Relaxed structures: In4NPAs2

In In4NPAs2, every In atom was replaced by Al or Ga. Each began in the structure of In4NPAs2, and the atoms and the lattice relaxed within its symmetry.

In4NPAs2 (I-4), relaxed in PBE+D4 (CP2K):
{"group": "I-4", "cell": {"a": 5.819, "c": 11.435}, "sites": [["As", "2a", 0, 0, 0], ["As", "2d", 0, 0.5, 0.75], ["In", "8g", 0.2116, 0.2229, 0.3849], ["N", "2b", 0, 0, 0.5], ["P", "2c", 0, 0.5, 0.25]]}

Al4NPAs2 (I-4), relaxed in PBE+D4 (CP2K):
{"group": "I-4", "cell": {"a": 5.302, "c": 10.373}, "sites": [["Al", "8g", 0.2022, 0.2146, 0.3879], ["As", "2a", 0, 0, 0], ["As", "2d", 0, 0.5, 0.75], ["N", "2b", 0, 0, 0.5], ["P", "2c", 0, 0.5, 0.25]]}

Ga4NPAs2 (I-4), relaxed in PBE+D4 (CP2K):
{"group": "I-4", "cell": {"a": 5.351, "c": 10.514}, "sites": [["As", "2a", 0, 0, 0], ["As", "2d", 0, 0.5, 0.75], ["Ga", "8g", 0.2063, 0.2189, 0.3852], ["N", "2b", 0, 0, 0.5], ["P", "2c", 0, 0.5, 0.25]]}
